Relaxed structures: GaAlAsSb

A uniaxial stress strained GaAlAsSb along [0001]. Positive strain is tensile. Indices refer to the conventional cell of the ordered crystal (P3m1). The atoms and the rest of the lattice relaxed, so that the only stress is the imposed one.

GaAlAsSb (P3m1), -1.6% uniaxial strain along [0001], relaxed in PBE (VASP):
{"group": "P3m1", "cell": {"a": 4.223, "c": 6.839}, "sites": [["Al", "1b", "1/3", "2/3", 0.0174], ["As", "1a", 0, 0, 0.1218], ["Ga", "1a", 0, 0, 0.485], ["Sb", "1b", "1/3", "2/3", 0.626]]}

GaAlAsSb (P3m1), -1.6% uniaxial strain along [0001], relaxed in LDA (CP2K):
{"group": "P3m1", "cell": {"a": 4.135, "c": 6.695}, "sites": [["Al", "1b", "1/3", "2/3", 0.0172], ["As", "1a", 0, 0, 0.122], ["Ga", "1a", 0, 0, 0.4855], ["Sb", "1b", "1/3", "2/3", 0.6255]]}

GaAlAsSb (P3m1), -0.8% uniaxial strain along [0001], relaxed in PBE (VASP):
{"group": "P3m1", "cell": {"a": 4.216, "c": 6.895}, "sites": [["Al", "1b", "1/3", "2/3", 0.0166], ["As", "1a", 0, 0, 0.1227], ["Ga", "1a", 0, 0, 0.4844], ["Sb", "1b", "1/3", "2/3", 0.6265]]}

GaAlAsSb (P3m1), -0.8% uniaxial strain along [0001], relaxed in LDA (CP2K):
{"group": "P3m1", "cell": {"a": 4.129, "c": 6.749}, "sites": [["Al", "1b", "1/3", "2/3", 0.0163], ["As", "1a", 0, 0, 0.123], ["Ga", "1a", 0, 0, 0.4849], ["Sb", "1b", "1/3", "2/3", 0.626]]}

GaAlAsSb (P3m1), +0.8% uniaxial strain along [0001], relaxed in PBE (VASP):
{"group": "P3m1", "cell": {"a": 4.205, "c": 7.006}, "sites": [["Al", "1b", "1/3", "2/3", 0.0152], ["As", "1a", 0, 0, 0.1244], ["Ga", "1a", 0, 0, 0.4834], ["Sb", "1b", "1/3", "2/3", 0.6273]]}

GaAlAsSb (P3m1), +0.8% uniaxial strain along [0001], relaxed in LDA (CP2K):
{"group": "P3m1", "cell": {"a": 4.118, "c": 6.858}, "sites": [["Al", "1b", "1/3", "2/3", 0.0148], ["As", "1a", 0, 0, 0.1249], ["Ga", "1a", 0, 0, 0.4837], ["Sb", "1b", "1/3", "2/3", 0.6268]]}

GaAlAsSb (P3m1), +1.6% uniaxial strain along [0001], relaxed in PBE (VASP):
{"group": "P3m1", "cell": {"a": 4.2, "c": 7.061}, "sites": [["Al", "1b", "1/3", "2/3", 0.0146], ["As", "1a", 0, 0, 0.1251], ["Ga", "1a", 0, 0, 0.4828], ["Sb", "1b", "1/3", "2/3", 0.6277]]}

GaAlAsSb (P3m1), +1.6% uniaxial strain along [0001], relaxed in PBE+D3(BJ) (GPAW):
{"group": "P3m1", "cell": {"a": 4.148, "c": 6.983}, "sites": [["Al", "1b", "1/3", "2/3", 0.0142], ["As", "1a", 0, 0, 0.1243], ["Ga", "1a", 0, 0, 0.4828], ["Sb", "1b", "1/3", "2/3", 0.6289]]}

GaAlAsSb (P3m1), +1.6% uniaxial strain along [0001], relaxed in r2SCAN (VASP):
{"group": "P3m1", "cell": {"a": 4.152, "c": 6.991}, "sites": [["Al", "1b", "1/3", "2/3", 0.0151], ["As", "1a", 0, 0, 0.1257], ["Ga", "1a", 0, 0, 0.4822], ["Sb", "1b", "1/3", "2/3", 0.6273]]}

GaAlAsSb (P3m1), +1.6% uniaxial strain along [0001], relaxed in LDA (CP2K):
{"group": "P3m1", "cell": {"a": 4.112, "c": 6.912}, "sites": [["Al", "1b", "1/3", "2/3", 0.0142], ["As", "1a", 0, 0, 0.1257], ["Ga", "1a", 0, 0, 0.4831], ["Sb", "1b", "1/3", "2/3", 0.6271]]}

GaAlAsSb (P3m1), +1.6% uniaxial strain along [0001], other dimensions held, relaxed in PBE (VASP):
{"group": "P3m1", "cell": {"a": 4.21, "c": 7.061}, "sites": [["Al", "1b", "1/3", "2/3", 0.0147], ["As", "1a", 0, 0, 0.1249], ["Ga", "1a", 0, 0, 0.4831], ["Sb", "1b", "1/3", "2/3", 0.6275]]}

GaAlAsSb (P3m1), +1.6% uniaxial strain along [0001], other dimensions held, relaxed in LDA (CP2K):
{"group": "P3m1", "cell": {"a": 4.123, "c": 6.912}, "sites": [["Al", "1b", "1/3", "2/3", 0.0144], ["As", "1a", 0, 0, 0.1255], ["Ga", "1a", 0, 0, 0.4834], ["Sb", "1b", "1/3", "2/3", 0.6269]]}
